In2SeS (P4/nmm)

In2SeS was modelled from InSe (Fm-3m) by making a 2 + 2 superlattice of Se and S (001) planes.

Method
Structure relaxed by r2SCAN in our DFT code. Relaxed separately: the hybrid HSE06 (our DFT code) and PBEsol (our DFT code).

Computing times, on virtual CPUs of a shared AMD EPYC server
Method | k-points | One run
r2SCAN (our DFT code) | 9×9×3 | 33 s on 1 CPU
r2SCAN (VASP) | 9×9×3 | not given
PBEsol (our DFT code) | 9×9×3 | 21 s on 1 CPU
HSE12s (our DFT code) | 9×9×3 | 66 s on 6 CPUs
HSE06 (our DFT code) | 9×9×3 | 58 s on 6 CPUs
One run is the wall time to compute the 8-atom cell from scratch, at fixed geometry with those k-points, plus any analysis of its bands, orbitals and charges, which differs between methods.

A machine-learned potential finds that this structure, once disturbed, distorts and gains at least 30 meV per atom. The formation energy's elemental references include the S8 molecule. HSE06 tends to make a metal's bands too wide and its moments too large, so a GGA is often nearer to measurement. The density of states is a broadened average over interpolated bands, and can be 20% or more from the value at the Fermi level itself.

Structure
The crystal is tetragonal (P4/nmm). Its primitive cell in extended XYZ format, in Å:
8
Lattice="0 -4.0909 0 -4.0909 0 0 0 0 -11.3789" pbc="T T T"
S -2.045 -2.045 -11.354
S 0 0 -8.559
Se -2.045 -2.045 -5.704
Se 0 0 -2.83
In 0 0 -11.308
In 0 0 -5.781
In -2.045 -2.045 -2.753
In -2.045 -2.045 -8.605

Properties
Property | Method and value
Formation energy (eV/atom) | r2SCAN gives −0.547, HSE06 gives −0.436, PBEsol gives −0.446
Volume per atom (Å³) | r2SCAN gives 23.80, HSE06 gives 23.76, PBEsol gives 23.17
Bulk modulus (GPa) | PBEsol gives 62
Density of states within 0.4 eV of E_F (states/eV per atom) | r2SCAN gives 0.42, HSE06 gives 0.38, PBEsol gives 0.44
Shear modulus (GPa) | PBEsol gives 20
Debye temperature from elasticity (K) | PBEsol gives 210

It has no band gap in r2SCAN. It has none in HSE12s or HSE06 either. The machine-learned potential MACE-MPA-0 disagrees on the bulk modulus, giving 26 GPa.

Stability
At 0 K, PBEsol finds no imaginary vibration at the zone centre, though the machine-learned potential MACE-MPA-0 finds it unstable, with imaginary vibration in a supercell of 32 atoms (down to 64i cm⁻¹).